Crystal record: NbW2Al (Fm-3m)

NbW2Al was built from NbRu2Al (Fm-3m) by replacing Ru by W.

Method
We optimised the atoms and lattice with plane-wave PBE in VASP, keeping the symmetry. For comparison we relaxed it with the machine-learned potential SevenNet-l3i5.

Computing times, on virtual CPUs of a shared server
Method | k-points | One run
PBE (VASP) | 11×11×11 | 57 s on 1 CPU
LAK (VASP) | 11×11×11 | 5 min on 1 CPU
SevenNet-l3i5 | n/a | under 1 s on 1 CPU
One run is the wall time to compute the 4-atom cell from scratch, at fixed geometry with those k-points, plus any analysis of its bands, orbitals and charges, which differs between methods.

A machine-learned potential finds that this structure, once disturbed, distorts and gains at least 43 meV per atom. The plasma energy is the unscreened one, from the bands' slopes on the Fermi surface, which was sampled on a fine grid of its own, and not on the k-mesh. It is not the plasmon's energy, which is shifted by transitions between bands. Among metals that have been measured, Drude fits to optical data mostly come within 10% of such values for simple and noble metals. They are up to about 40% lower for transition metals and their compounds, and lower still for strongly correlated ones. Spin-orbit coupling can matter with W: in tests on metals with 5d elements, it lowered the plasma energy by 5% typically and 17% at most. The product ρλ of resistivity and mean free path follows from the Fermi surface alone, which was sampled on a fine grid of its own, and not on the k-mesh. It assumes one mean free path λ for all electrons, and gives neither ρ nor λ by itself. The smaller it is, the less resistivity a thin film's or wire's surfaces add. As a guide to real films it is rough: among metals that have been measured, fits to resistivity against thickness match it for some, and are larger for most, at times tenfold. Spin-orbit coupling can matter with W: in tests on W and Pt, it raised ρλ by 10 to 25%.

Structure
The crystal is cubic (Fm-3m). Its primitive cell in fractional coordinates:
a, b, c = 4.513, 4.513, 4.513 Å; α, β, γ = 60°, 60°, 60°
Al 0 0 0
Nb 0.5 0.5 0.5
W 0.25 0.25 0.25
W 0.75 0.75 0.75

Properties
Formation energy (eV/atom): PBE gives 0.137, SevenNet-l3i5 gives −0.014
Volume per atom (Å³): PBE gives 16.25, SevenNet-l3i5 gives 16.31
Drude plasma energy (mean over directions), in eV: PBE gives 5.71
Resistivity times mean free path, ρλ (mean over directions), in 10⁻¹⁶ Ω m²: PBE gives 7.3

It has no band gap in PBE, and the states at the Fermi level are mainly W d.

Stability
At 0 K, PBE finds no imaginary vibration at the zone centre. In PBE it is unstable against its elements.